Computed properties of Lu2PtAl3 (R-3m)

This crystal was built from La2PtAl3 (R-3m) by replacing La by Lu.

How was it computed?
Our DFT code relaxed the cell in r2SCAN, with our DFT code's soft PAW datasets, plane waves to 500 eV, Gaussian smearing of 0.1 eV. A copy was also relaxed with PBEsol (our DFT code).

Computing times, on virtual CPUs of a shared AMD EPYC server
Method | k-points | One run
r2SCAN (our DFT code) | 8×8×8 | 41 s on 1 CPU
PBEsol (our DFT code) | 8×8×8 | 26 s on 1 CPU
MS2 (VASP) | 8×8×8 | not given
HSE06 (our DFT code) | 7×7×7 | 57 s on 4 CPUs
HSEsol (our DFT code) | 7×7×7 | 53 s on 4 CPUs
One run is the wall time to compute the 6-atom cell from scratch, at fixed geometry with those k-points, plus any analysis of its bands, orbitals and charges, which differs between methods.

The plasma energy is the unscreened one, from the bands' slopes on the Fermi surface, which was sampled on a fine grid of its own, and not on the k-mesh. It is not the plasmon's energy, which is shifted by transitions between bands. Among metals that have been measured, Drude fits to optical data mostly come within 10% of such values for simple and noble metals. They are up to about 40% lower for transition metals and their compounds, and lower still for strongly correlated ones. The mean over directions is a root mean square. Spin-orbit coupling can matter with Pt: in tests on metals with 5d elements, it lowered the plasma energy by 5% typically and 17% at most. The resistivity is only the part that phonons cause in a perfect, ordered crystal, by the Boltzmann equation with harmonic phonons and no thermal expansion. In tests, half of 74 compounds measured 1.1 to 2 times r2SCAN's value, or 1.2 to 2.1 times PBEsol's, in part from their defects. A quarter measured more, carbides often several times as much, and a few about a third less than was computed. Spin-orbit coupling is left out, and can matter with Pt: in tests with Ta, W, Re, Ir and Pt, leaving it out put the resistivity 4 to 36% low. The mean over directions is the inverse of the mean conductivity, and is near a polycrystal's value.

Where are the atoms?
{"space_group": "R-3m (No. 166, hexagonal axes)", "abc_angstrom": [5.415, 5.415, 12.997], "angles": [90, 90, 120], "sites": [["Al", "9d", 0, 0.5, 0.5], ["Lu", "6c", 0, 0, 0.3749], ["Pt", "3a", 0, 0, 0]]}

What does the calculation predict?
Formation energy (eV/atom): r2SCAN gives −0.871, PBEsol gives −0.794
Volume per atom (Å³): r2SCAN gives 18.34, PBEsol gives 18.09
Resistivity from phonons at 300 K (mean over directions), in μΩ cm: r2SCAN gives 20.8, PBEsol gives 23.7
Drude plasma energy (mean over directions), in eV: r2SCAN gives 4.65, PBEsol gives 4.48

It has no band gap in r2SCAN. It has none in HSE06 or HSEsol either.

What is known of its stability?
At 0 K, r2SCAN finds no imaginary vibration in a supercell of 48 atoms.